Computed properties of Nb3PtSi4 (Pm)

This crystal was modelled from Ti3PtSi4 (Pm; itself made from TiSi by substitution) by replacing Ti by Nb.

We optimised the atoms and lattice with plane-wave PBEsol, keeping the symmetry. For comparison we relaxed it with the machine-learned potential MACE-MPA-0.

Computing times, on virtual CPUs of a shared Intel Xeon (Granite Rapids) server
Method | k-points | One run
PBEsol | 8×11×6 | 3.5 min on 1 CPU
r2SCAN | 8×11×6 | 4.2 min on 1 CPU
MACE-MPA-0 | n/a | under 1 s on 1 CPU
One run is the wall time to compute the 8-atom cell from scratch, at fixed geometry with those k-points, plus any analysis of its bands, orbitals and charges, which differs between methods.

The density of states is a broadened average over interpolated bands, and can be 20% or more from the value at the Fermi level itself.

data_Nb3PtSi4
_symmetry_space_group_name_H-M 'Pm'
_symmetry_Int_Tables_number 6
_cell_length_a 5.095
_cell_length_b 3.784
_cell_length_c 6.297
_cell_angle_alpha 90
_cell_angle_beta 97.08
_cell_angle_gamma 90
loop_
_atom_site_label
_atom_site_fract_x
_atom_site_fract_y
_atom_site_fract_z
Si1 0.8953 0.5 0.4638
Si2 0.189 0 0.5581
Si3 0.3305 0 0.0027
Si4 0.6037 0.5 0.9405
Nb1 0.3842 0.5 0.3019
Nb2 0.6769 0 0.6694
Nb3 0.8603 0 0.1809
Pt1 0.06 0.5 0.8828

Property | Method and value
Formation energy (eV/atom) | PBEsol gives −0.501, MACE-MPA-0 gives −0.438
Volume per atom (Å³) | PBEsol gives 15.06, MACE-MPA-0 gives 15.21
Bulk modulus (GPa) | MACE-MPA-0 gives 171
Density of states at E_F (states/eV per atom) | PBEsol gives 0.48

It has no band gap in PBEsol, and the states at the Fermi level are mainly Nb d.

At 0 K, MACE-MPA-0 finds it unstable, with imaginary vibration in a supercell of 64 atoms (down to 63i cm⁻¹).